Computed properties of Ti2V2Si3Pd (Pm)

This crystal was derived from Ti2V2Si3Ge (Pm; itself made from TiSi by substitution) by replacing Ge by Pd.

PBE: plane-wave DFT (VASP), gave the structure
PET-OMat-S: machine-learned potential, relaxed for itself

Computing times, on virtual CPUs of a shared server
Method | k-points | One run
PBE (VASP) | 8×11×6 | 2.8 min on 6 CPUs
r2SCAN (VASP) | 8×11×6 | 6.1 min on 8 CPUs
PET-OMat-S | n/a | under 1 s on 1 CPU
One run is the wall time to compute the 8-atom cell from scratch, at fixed geometry with those k-points, plus any analysis of its bands, orbitals and charges, which differs between methods.

The density of states is a broadened average over interpolated bands, and can be 20% or more from the value at the Fermi level itself.

Monoclinic, Pm (No. 6), with a = 5.139 Å, b = 3.625 Å, c = 6.350 Å, β = 93.3°
Si 1a (0.344, 0, 0.722), 1a (0.558, 0, 0.193), 1b (0.853, 1/2, 0.312)
Ti 1b (0.356, 1/2, 0.421), 1a (0.062, 0, 0.080)
V 1a (0.776, 0, 0.578), 1b (0.588, 1/2, 0.925)
Pd 1b (0.056, 1/2, 0.770)

At 0 K, PET-OMat-S finds it unstable, with imaginary vibration in a supercell of 64 atoms (down to 46i cm⁻¹).

Property | Method and value
Formation energy (eV/atom) | PBE gives −0.460, PET-OMat-S gives −0.471
Volume per atom (Å³) | PBE gives 14.77, PET-OMat-S gives 14.70
Bulk modulus (GPa) | PET-OMat-S gives 152
Density of states at E_F (states/eV per atom) | PBE gives 0.76

It has no band gap in PBE, and the states at the Fermi level are mainly V d and Ti d.